Relaxed structures: CoAuSe4

Films of CoAuSe4 with (010) faces were cut to different thicknesses. Each has the bulk's composition, and bare surfaces. Indices refer to the conventional cell of the ordered crystal (P21/c). The in-plane lattice was held at the bulk's, and all atoms relaxed.

The (010) surface of CoAuSe4 (P21/c), 6.0 Å film, relaxed in PBE (Quantum ESPRESSO):
12
Lattice="6.0401 -0.0037 0 -0.358 6.5065 0 0 0 17.6091" pbc="T T F"
Se 5.31 1.01 6.539
Se 3.677 3.849 6.565
Au 2.747 6.414 7.14
Co 5.76 3.226 7.467
Se 0.35 5.617 7.523
Se 2.043 2.644 7.977
Se 5.063 2.642 9.632
Co 2.74 3.228 10.142
Se 3.37 5.615 10.086
Au -0.273 6.416 10.469
Se 0.657 3.851 11.044
Se 2.29 1.012 11.071

The (010) surface of CoAuSe4 (P21/c), 9.0 Å film, relaxed in PBE (Quantum ESPRESSO):
18
Lattice="6.0401 -0.0037 0 -0.358 6.5065 0 0 0 20.5976" pbc="T T F"
Se 5.303 1.171 6.485
Se 3.685 3.901 6.548
Au 3.123 0.02 7.098
Co 5.778 3.343 7.454
Se 0.343 5.736 7.526
Se 2.043 2.761 8.002
Se 5.051 2.68 9.541
Se 3.343 5.622 9.737
Au 0 0 10.299
Co 2.841 3.251 10.299
Se 2.339 0.88 10.86
Se 0.631 3.823 11.056
Se 3.639 3.742 12.596
Se 5.339 0.767 13.072
Co -0.096 3.159 13.143
Au 2.559 6.483 13.5
Se 1.997 2.602 14.05
Se 0.379 5.332 14.112

The (010) surface of CoAuSe4 (P21/c), 12.0 Å film, spin-polarized, relaxed in PBE (Quantum ESPRESSO):
24
Lattice="6.0401 -0.0037 0 -0.358 6.5065 0 0 0 23.5861" pbc="T T F"
Se 5.287 1.125 6.445
Se 3.662 3.884 6.552
Au 3.106 0.019 7.09
Co 5.771 3.308 7.429
Se 0.335 5.74 7.515
Se 2.034 2.723 7.991
Se 5.051 2.622 9.533
Se 3.33 5.517 9.693
Au -0.312 6.402 10.139
Co 2.844 3.171 10.295
Se 2.365 0.775 10.88
Se 0.619 3.732 11.091
Se 3.639 3.73 12.496
Se 5.385 0.773 12.706
Co 5.864 3.169 13.291
Au 2.708 6.4 13.447
Se 0.31 5.519 13.893
Se 2.031 2.624 14.053
Se 5.054 2.721 15.595
Se 3.355 5.738 16.071
Co 2.751 3.309 16.157
Au 0.086 0.021 16.496
Se 0.642 3.886 17.034
Se 2.267 1.127 17.141
